Relaxed structures: Sc3RhCo2

Films of Sc3RhCo2 with (101) faces were cut to different thicknesses. Each has the bulk's composition, and bare surfaces. Indices refer to the conventional cell of the ordered crystal (P4/mmm). On the cubic axes of the simpler crystal in which Co and Rh aren't told apart, (101) is of the type {310}. The in-plane lattice was held at the bulk's, and all atoms relaxed.

Sc3RhCo2 (P4/mmm), spin-polarized, relaxed in PBEsol:
{"group": "P4/mmm", "cell": {"a": 3.117, "c": 9.319}, "sites": [["Co", "2h", 0.5, 0.5, 0.164], ["Rh", "1d", 0.5, 0.5, 0.5], ["Sc", "1a", 0, 0, 0], ["Sc", "2g", 0, 0, 0.3255]]}

The (101) surface of Sc3RhCo2 (P4/mmm), 5.9 Å film, spin-polarized, relaxed in PBEsol:
12
Lattice="9.8264 0 0 0 3.1165 0 0 0 17.9419" pbc="T T F"
Sc 5.778 0 6.624
Co 0.915 1.558 6.86
Sc 8.859 0 7.514
Rh 3.993 1.558 7.455
Sc 1.961 0 8.412
Co 6.853 1.558 8.434
Sc 4.9 0 9.53
Co 0.008 1.558 9.508
Sc 7.829 0 10.428
Rh 2.868 1.558 10.487
Co 5.946 1.558 11.082
Sc 1.083 0 11.318

The (101) surface of Sc3RhCo2 (P4/mmm), 5.9 Å film, spin-polarized, relaxed in r2SCAN (doubtful):
12
Lattice="10.0415 0 0 0 3.1576 0 0 0 17.9419" pbc="T T F"
Sc 5.847 0 6.544
Co 1.253 1.579 6.584
Sc 9.101 0 7.52
Rh 4.036 1.579 7.451
Co 7.045 1.579 8.38
Sc 1.993 0 8.466
Sc 5.018 0 9.476
Co 10.008 1.579 9.562
Sc 7.952 0 10.422
Rh 2.975 1.579 10.491
Sc 1.164 0 11.398
Co 5.758 1.579 11.358

The (101) surface of Sc3RhCo2 (P4/mmm), 8.9 Å film, spin-polarized, relaxed in PBEsol:
18
Lattice="9.8264 0 0 0 3.1165 0 0 0 20.8976" pbc="T T F"
Sc 5.781 0 6.605
Co 0.992 1.558 6.826
Sc 8.888 0 7.469
Rh 4.025 1.558 7.51
Sc 1.963 0 8.429
Co 6.871 1.558 8.416
Co 9.771 1.558 9.401
Sc 4.975 0 9.534
Sc 7.85 0 10.449
Rh 2.936 1.558 10.449
Sc 0.898 0 11.364
Co 5.928 1.558 11.496
Sc 3.909 0 12.468
Co 8.828 1.558 12.482
Sc 6.811 0 13.429
Rh 1.847 1.558 13.387
Co 4.88 1.558 14.072
Sc 0.092 0 14.293

The (101) surface of Sc3RhCo2 (P4/mmm), 8.9 Å film, spin-polarized, relaxed in r2SCAN (doubtful):
18
Lattice="10.0415 0 0 0 3.1576 0 0 0 20.8976" pbc="T T F"
Sc 5.838 0 6.534
Co 1.284 1.579 6.558
Sc 9.102 0 7.447
Rh 4.053 1.579 7.482
Co 7.045 1.579 8.33
Sc 1.997 0 8.443
Co 9.993 1.579 9.39
Sc 5.082 0 9.489
Sc 8.021 0 10.449
Rh 3.001 1.579 10.449
Sc 0.92 0 11.409
Co 6.05 1.579 11.507
Sc 4.004 0 12.454
Co 8.998 1.579 12.567
Rh 1.949 1.579 13.415
Sc 6.941 0 13.451
Co 4.717 1.579 14.339
Sc 0.163 0 14.364

The (101) surface of Sc3RhCo2 (P4/mmm), 11.8 Å film, spin-polarized, relaxed in PBEsol:
24
Lattice="9.8264 0 0 0 3.1165 0 0 0 23.8532" pbc="T T F"
Sc 5.777 0 6.589
Co 1.026 1.558 6.838
Sc 8.906 0 7.449
Rh 4.018 1.558 7.515
Co 6.876 1.558 8.375
Sc 1.969 0 8.459
Co 9.783 1.558 9.403
Sc 4.979 0 9.519
Sc 7.853 0 10.412
Rh 2.958 1.558 10.487
Sc 0.899 0 11.38
Co 5.927 1.558 11.479
Co 8.784 1.558 12.374
Sc 3.985 0 12.473
Sc 6.857 0 13.441
Rh 1.926 1.558 13.366
Sc 9.731 0 14.334
Co 4.928 1.558 14.45
Sc 2.916 0 15.394
Co 7.834 1.558 15.478
Rh 0.866 1.558 16.338
Sc 5.804 0 16.404
Co 3.858 1.558 17.015
Sc 8.934 0 17.264
